Computed properties of IrRu3Cu2 (P-3m1)

IrRu3Cu2 was derived from CoNi3Cu2 (P-3m1) by replacing Co by Ir, then replacing Ni by Ru.

We optimised the atoms and lattice with plane-wave PBEsol in our DFT code, keeping the symmetry. For comparison we relaxed it with the hybrid HSE06 (our DFT code) and the machine-learned potential MACE-MPA-0.

Computing times, on virtual CPUs of a shared AMD EPYC server
Method | k-points | One run
PBEsol (our DFT code) | 8×8×6 | 62 s on 1 CPU
r2SCAN (VASP) | 8×8×6 | not given
HSE06 (our DFT code) | 8×8×6 | 70 s on 16 CPUs
MACE-MPA-0 | n/a | under 1 s on 1 CPU
One run is the wall time to compute the 12-atom cell from scratch, at fixed geometry with those k-points, plus any analysis of its bands, orbitals and charges, which differs between methods.

HSE06 tends to make a metal's bands too wide and its moments too large, so a GGA is often nearer to measurement. The density of states is a broadened average over interpolated bands, and can be 20% or more from the value at the Fermi level itself.

The crystal is trigonal (P-3m1). Its primitive cell in POSCAR format:
IrRu3Cu2
1.0
5.3209 0 0
-2.6605 4.6081 0
0 0 6.3911
Ir Ru Cu
2 6 4
Direct
0.3333 0.6667 0.3326
0.6667 0.3333 0.6674
0.1647 0.8353 0.6615
0.8353 0.1647 0.3385
0.1647 0.3294 0.6615
0.8353 0.6706 0.3385
0.6706 0.8353 0.6615
0.3294 0.1647 0.3385
0 0 0
0.5 0 0
0 0.5 0
0.5 0.5 0

At 0 K, MACE-MPA-0 finds no imaginary vibration in a supercell of 48 atoms. In PBEsol it is unstable against its elements.

Property | Method and value
Formation energy (eV/atom) | PBEsol gives 0.142, HSE06 gives 0.168, MACE-MPA-0 gives 0.124
Volume per atom (Å³) | PBEsol gives 13.06, HSE06 gives 13.20, MACE-MPA-0 gives 13.61
Bulk modulus (GPa) | MACE-MPA-0 gives 239
Density of states within 0.4 eV of E_F (states/eV per atom) | PBEsol gives 0.93, HSE06 gives 0.68

It has no band gap in PBEsol, and the states at the Fermi level are mainly Ru d. It has none in HSE06 either.